Relaxed structures: MoTe4Br

Sheets with different numbers of layers were taken from layered MoTe4Br, stacked as in the bulk. Each sheet stands free in vacuum, and its atoms and in-plane lattice relaxed.

MoTe4Br (P-1), relaxed in r2SCAN+rVV10:
{"group": "P-1", "cell": {"a": 6.848, "b": 7.89, "c": 7.955, "alpha": 112.78, "beta": 102.84, "gamma": 101.44}, "sites": [["Br", "2i", 0.2559, 0.4017, 0.5832], ["Mo", "2i", 0.2177, 0.0001, 0.9986], ["Te", "2i", 0.0356, 0.8862, 0.2291], ["Te", "2i", 0.1211, 0.3308, 0.1741], ["Te", "2i", 0.3895, 0.857, 0.6904], ["Te", "2i", 0.4614, 0.7633, 0.0655]]}

MoTe4Br (P-1), relaxed in rVV10:
{"group": "P-1", "cell": {"a": 6.943, "b": 7.907, "c": 7.937, "alpha": 111.91, "beta": 102.82, "gamma": 101.44}, "sites": [["Br", "2i", 0.258, 0.4019, 0.587], ["Mo", "2i", 0.2182, 0.0002, 0.9981], ["Te", "2i", 0.0385, 0.8882, 0.2374], ["Te", "2i", 0.1189, 0.3327, 0.1696], ["Te", "2i", 0.39, 0.8544, 0.6869], ["Te", "2i", 0.4627, 0.7614, 0.0727]]}

A sheet of MoTe4Br (P-1), 1 layer, relaxed in r2SCAN+rVV10:
12
Lattice="8.6508 -0.1105 0 -2.6183 6.3119 0 0 0 17.5117" pbc="T T F"
Te 5.775 6.094 6.464
Te -0.517 3.485 6.853
Br 2.436 4.71 7.236
Te 5.727 2.376 7.492
Te 1.966 0.816 7.898
Mo -0.571 1.376 8.756
Mo -2.048 4.936 8.756
Te 4.066 5.386 9.613
Te 0.305 3.826 10.02
Br 3.596 1.492 10.276
Te 6.549 2.717 10.659
Te 0.258 0.107 11.048

A sheet of MoTe4Br (P-1), 1 layer, relaxed in rVV10:
12
Lattice="8.593 -0.1772 0 -2.6485 6.3847 0 0 0 17.5117" pbc="T T F"
Te 5.735 6.121 6.422
Te -0.482 3.542 6.827
Br 2.418 4.745 6.971
Te 5.638 2.339 7.429
Te 2.014 0.835 7.936
Mo -0.58 1.397 8.756
Mo -2.069 4.987 8.756
Te 3.931 5.372 9.575
Te 0.306 3.869 10.083
Br 3.527 1.463 10.541
Te 6.426 2.666 10.685
Te 0.209 0.087 11.09

A sheet of MoTe4Br (P-1), 2 layers, relaxed in r2SCAN+rVV10:
24
Lattice="8.7489 -0.0501 0 -2.6029 6.3252 0 0 0 23.8917" pbc="T T F"
Te 5.73 6.115 6.347
Te -0.629 3.458 6.647
Br 2.473 4.764 7.332
Te 5.761 2.441 7.48
Te 1.896 0.801 7.61
Mo 8.172 1.34 8.607
Mo -2.04 4.961 8.617
Te 4.22 5.498 9.596
Te 0.384 3.863 9.749
Br 3.645 1.606 9.86
Te 6.782 2.847 10.591
Te 0.376 0.184 10.886
Te 1.401 6.041 13.006
Te 3.744 3.328 13.301
Br -1.868 4.62 14.032
Te 1.393 2.363 14.143
Te 6.306 0.677 14.296
Mo 3.817 1.265 15.275
Mo 2.354 4.835 15.285
Te -0.119 5.425 16.282
Te 4.764 3.735 16.411
Br 8.052 1.411 16.56
Te 2.406 2.767 17.244
Te 4.796 0.06 17.545

A sheet of MoTe4Br (P-1), 2 layers, relaxed in rVV10:
24
Lattice="8.77 -0.0716 0 -2.6242 6.4114 0 0 0 23.8917" pbc="T T F"
Te 5.753 6.183 6.302
Te -0.58 3.52 6.592
Br 2.509 4.829 7.197
Te 5.783 2.467 7.449
Te 1.967 0.82 7.566
Mo -0.536 1.428 8.59
Mo -2.007 5.039 8.605
Te 4.239 5.569 9.604
Te 0.46 3.931 9.751
Br 3.701 1.655 9.942
Te 6.832 2.879 10.615
Te 0.431 0.209 10.907
Te 1.335 6.091 12.985
Te 3.704 3.349 13.276
Br 6.835 4.573 13.95
Te 1.306 2.369 14.141
Te 6.297 0.66 14.287
Mo 3.773 1.261 15.287
Mo 2.303 4.872 15.301
Te -0.201 5.48 16.326
Te 4.753 3.761 16.443
Br 8.027 1.4 16.694
Te 2.346 2.78 17.3
Te 4.783 0.045 17.589
